Relaxed structures: FeCo2Ni

A uniaxial stress strained FeCo2Ni along [100]. Positive strain is tensile. The atoms and the rest of the lattice relaxed, so that the only stress is the imposed one.

FeCo2Ni (P4/mmm), -2% uniaxial strain along [100], spin-polarized, relaxed in LDA:
{"group": "Pmmm", "cell": {"a": 3.371, "b": 3.462, "c": 3.469}, "sites": [["Co", "1f", 0.5, 0.5, 0], ["Co", "1g", 0, 0.5, 0.5], ["Fe", "1a", 0, 0, 0], ["Ni", "1d", 0.5, 0, 0.5]]}

FeCo2Ni (P4/mmm), -1% uniaxial strain along [100], spin-polarized, relaxed in LDA:
{"group": "Pmmm", "cell": {"a": 3.405, "b": 3.448, "c": 3.454}, "sites": [["Co", "1f", 0.5, 0.5, 0], ["Co", "1g", 0, 0.5, 0.5], ["Fe", "1a", 0, 0, 0], ["Ni", "1d", 0.5, 0, 0.5]]}

FeCo2Ni (P4/mmm), +1% uniaxial strain along [100], spin-polarized, relaxed in LDA:
{"group": "Pmmm", "cell": {"a": 3.422, "b": 3.426, "c": 3.474}, "sites": [["Co", "1d", 0.5, 0, 0.5], ["Co", "1f", 0.5, 0.5, 0], ["Fe", "1a", 0, 0, 0], ["Ni", "1g", 0, 0.5, 0.5]]}

FeCo2Ni (P4/mmm), +2% uniaxial strain along [100], spin-polarized, relaxed in LDA:
{"group": "Pmmm", "cell": {"a": 3.409, "b": 3.414, "c": 3.508}, "sites": [["Co", "1d", 0.5, 0, 0.5], ["Co", "1f", 0.5, 0.5, 0], ["Fe", "1a", 0, 0, 0], ["Ni", "1g", 0, 0.5, 0.5]]}

FeCo2Ni (P4/mmm), +2% uniaxial strain along [100], other dimensions held, spin-polarized, relaxed in LDA:
{"group": "Pmmm", "cell": {"a": 3.435, "b": 3.439, "c": 3.508}, "sites": [["Co", "1d", 0.5, 0, 0.5], ["Co", "1f", 0.5, 0.5, 0], ["Fe", "1a", 0, 0, 0], ["Ni", "1g", 0, 0.5, 0.5]]}
